Crystal record: TaNb3P4 (Imm2)

This crystal was modelled from TaMo3P4 (Imm2; itself made from MoP by substitution) by replacing Mo by Nb.

Method
The geometry is from PBEsol (VASP, 450 eV cutoff) under symmetry constraints. Values from the machine-learned potential PET-OMAD-S follow a separate relaxation.

Computing times, on virtual CPUs of a shared server
Method | k-points | One run
PBEsol (VASP) | 11×11×11 | 4.4 min on 4 CPUs
SCAN (VASP) | 11×11×11 | 9 min on 8 CPUs
PET-OMAD-S | n/a | under 1 s on 1 CPU
One run is the wall time to compute the 8-atom cell from scratch, at fixed geometry with those k-points, plus any analysis of its bands, orbitals and charges, which differs between methods.

The density of states is a broadened average over interpolated bands, and can be 20% or more from the value at the Fermi level itself. The orbitals' densities at the program's own Fermi level add up to more than the PBEsol density of states. Two such values in three are over 10% too low, and some by half. The formation energy's elemental references include orthorhombic P.

Structure
The crystal is orthorhombic (Imm2). Its primitive cell in extended XYZ format, in Å:
8
Lattice="3.2872 0 0 0 0 5.6961 -1.6436 -6.6417 2.8481" pbc="T T T"
P 0 -1.661 1.899
P 1.644 -1.662 4.747
P 1.644 -4.981 4.747
P 0 -4.979 7.595
Nb 0 0 5.693
Nb 1.644 -3.321 2.848
Nb 0 -3.32 5.696
Ta 1.644 0 2.852

Properties
Formation energy (eV/atom): PBEsol gives −1.074, PET-OMAD-S gives −1.076
Volume per atom (Å³): PBEsol gives 15.55, PET-OMAD-S gives 15.52
Bulk modulus (GPa): PET-OMAD-S gives 181
Density of states at E_F (states/eV per atom): PBEsol gives 0.21

It has no band gap in PBEsol, and the states at the Fermi level are mainly Nb d and Ta d. Local-orbital BLYP in the program SIESTA disagrees on the volume per atom, giving 16.86 Å³.

Stability
At 0 K, PET-OMAD-S finds no imaginary vibration in a supercell of 64 atoms.